Computed properties of HfZr6Ti5Fe2Se4 (Cm)

This crystal was modelled from Hf6FeSe2 (P-62m) by making a 2 + 2 superlattice of Hf and Zr (0001) planes (on the ordered crystal's own axes), then replacing 83.3% of the Hf by Ti in an ordered pattern.

How was it computed?
r2SCAN: meta-GGA DFT (our DFT code), gave the structure
HSE06: hybrid DFT (our DFT code), at the r2SCAN geometry

Computing times, on virtual CPUs of a shared AMD EPYC server
Method | k-points | One run
r2SCAN (our DFT code) | 4×5×5 | 2.2 min on 2 CPUs
r2SCAN (VASP) | 4×5×5 | not given
mBEEF (VASP) | 4×5×5 | not given
r2SCAN+rVV10 (our DFT code) | 4×5×5 | 89 s on 2 CPUs
HSE06 (our DFT code) | 4×5×5 | 2.9 min on 8 CPUs
HSEsol (our DFT code) | 4×5×5 | 2.9 min on 8 CPUs
One run is the wall time to compute the 18-atom cell from scratch, at fixed geometry with those k-points, plus any analysis of its bands, orbitals and charges, which differs between methods.

The properties listed below are for a state with no moment on Fe. HSE06 tends to make a metal's bands too wide and its moments too large, so a GGA is often nearer to measurement. The density of states is a broadened average over interpolated bands, and can be 20% or more from the value at the Fermi level itself.

Where are the atoms?
The crystal is monoclinic (Cm). Its primitive cell in POSCAR format:
HfZr6Ti5Fe2Se4
1.0
-0.0038 0.0065 -6.8885
3.664 -6.3462 0.0081
-7.3163 0.0067 -0.004
Fe Se Zr Ti Hf
2 4 6 5 1
Direct
0.0312 0.987 0
0.471 0.9888 0
0.7437 0.3349 0.6682
0.2585 0.3359 0.6621
0.7437 0.6667 0.3318
0.2585 0.6738 0.3379
0.0039 0.5907 0
0.0043 0.0015 0.5857
0.0043 0.4158 0.4143
0.7418 0.2418 0
0.7393 0.0006 0.2452
0.7393 0.7553 0.7548
0.4968 0.5913 0
0.4955 0.0017 0.5894
0.4955 0.4123 0.4106
0.2582 0 0.2492
0.2582 0.7508 0.7508
0.2563 0.2511 0

What does the calculation predict?
Property | r2SCAN | HSE06
Formation energy (eV/atom) | −0.633 | n/a
Volume per atom (Å³) | 17.76 | n/a
Density of states within 0.4 eV of E_F (states/eV per atom) | 0.72 | 0.48

It has no band gap in r2SCAN, and the states at the Fermi level are mainly Ti d and Zr d. It has none in HSE06 or HSEsol either.

What is known of its stability?
At 0 K, the machine-learned potential PET-OMat-S finds no imaginary vibration in a supercell of 36 atoms. Its r2SCAN energy of mixing from Hf3Zr3FeSe2 and Zr3Ti3FeSe2 in the P31m structure is +13 meV/atom.